Relaxed structures: Nb3CN2

In Nb3CN2, every Nb atom was replaced by Ti, Zr or Hf. Each began in the structure of Nb3CN2, and the atoms and the lattice relaxed within its symmetry.

Nb3CN2 (Immm), relaxed in PBE (VASP):
{"group": "Immm", "cell": {"a": 3.131, "b": 4.426, "c": 9.519}, "sites": [["C", "2a", 0, 0, 0], ["N", "4i", 0, 0, 0.3301], ["Nb", "2d", 0, 0.5, 0], ["Nb", "4j", 0, 0.5, 0.3433]]}

Ti3CN2 (Immm), relaxed in PBE (VASP):
{"group": "Immm", "cell": {"a": 3.023, "b": 4.269, "c": 9.092}, "sites": [["C", "2a", 0, 0, 0], ["N", "4i", 0, 0, 0.3341], ["Ti", "2d", 0, 0.5, 0], ["Ti", "4j", 0, 0.5, 0.3358]]}

Zr3CN2 (Immm), relaxed in PBE (VASP):
{"group": "Immm", "cell": {"a": 3.28, "b": 4.627, "c": 9.852}, "sites": [["C", "2a", 0, 0, 0], ["N", "4i", 0, 0, 0.3345], ["Zr", "2d", 0, 0.5, 0], ["Zr", "4j", 0, 0.5, 0.3357]]}

Hf3CN2 (Immm), relaxed in PBE (VASP):
{"group": "Immm", "cell": {"a": 3.237, "b": 4.564, "c": 9.718}, "sites": [["C", "2a", 0, 0, 0], ["Hf", "2d", 0, 0.5, 0], ["Hf", "4j", 0, 0.5, 0.3364], ["N", "4i", 0, 0, 0.334]]}

Hf3CN2 (Immm), held on the lattice of Nb3CN2, relaxed in PBE (VASP):
{"group": "Immm", "cell": {"a": 3.131, "b": 4.426, "c": 9.518}, "sites": [["C", "2a", 0, 0, 0], ["Hf", "2d", 0, 0.5, 0], ["Hf", "4j", 0, 0.5, 0.3354], ["N", "4i", 0, 0, 0.3337]]}
